Monoclinic AgLaPdPtAl2 from first principles

This crystal was built from MgLaPt2Al2 (P-3m1) by replacing Mg by Ag, then making a 2 + 2 superlattice of Pt and Pd (11-20) planes.

Our DFT code relaxed the cell in r2SCAN, with our DFT code's soft PAW datasets, plane waves to 500 eV, Gaussian smearing of 0.1 eV. A copy was also relaxed with the hybrid HSE06 (our DFT code), PBEsol (our DFT code) and the machine-learned potential SevenNet-l3i5.

Computing times, on virtual CPUs of a shared AMD EPYC server
Method | k-points | One run
r2SCAN (our DFT code) | 5×4×4 | 2.6 min on 2 CPUs
r2SCAN (VASP) | 5×4×4 | not given
PBEsol (our DFT code) | 5×4×4 | 93 s on 2 CPUs
r2SCAN+SOC (our DFT code) | 5×4×4 | 96 s on 8 CPUs
HSE06 (our DFT code) | 5×4×4 | 1.7 min on 12 CPUs
SevenNet-l3i5 | n/a | under 1 s on 1 CPU
One run is the wall time to compute the 24-atom cell from scratch, at fixed geometry with those k-points, plus any analysis of its bands, orbitals and charges, which differs between methods.

HSE06 tends to make a metal's bands too wide and its moments too large, so a GGA is often nearer to measurement. The density of states is a broadened average over interpolated bands, and can be 20% or more from the value at the Fermi level itself.

data_AgLaPdPtAl2
_symmetry_space_group_name_H-M 'P2/c'
_symmetry_Int_Tables_number 13
_cell_length_a 7.089
_cell_length_b 8.73
_cell_length_c 7.55
_cell_angle_alpha 90
_cell_angle_beta 90.01
_cell_angle_gamma 90
loop_
_atom_site_label
_atom_site_fract_x
_atom_site_fract_y
_atom_site_fract_z
Ag1 0.5 0.1228 0.25
Ag2 0.5 0.6277 0.25
Al1 0.3346 0.1266 0.5828
Al2 0.3463 0.3771 0.0845
La1 0 0.1324 0.25
La2 0 0.618 0.25
Pd1 0.2949 0.1249 0.9178
Pt1 0.2822 0.3751 0.4162

Method | Formation energy (eV/atom) | Volume per atom (Å³) | Bulk modulus (GPa) | Density of states within 0.4 eV of E_F (states/eV per atom)
r2SCAN | −0.828 | 19.47 | n/a | 0.49
HSE06 | −0.895 | 19.48 | n/a | 0.44
PBEsol | −0.776 | 18.93 | n/a | 0.52
SevenNet-l3i5 | −0.812 | 19.76 | 99 | n/a

It has no band gap in r2SCAN. It has none in HSE06 either.

At 0 K, SevenNet-l3i5 finds no imaginary vibration in a supercell of 48 atoms.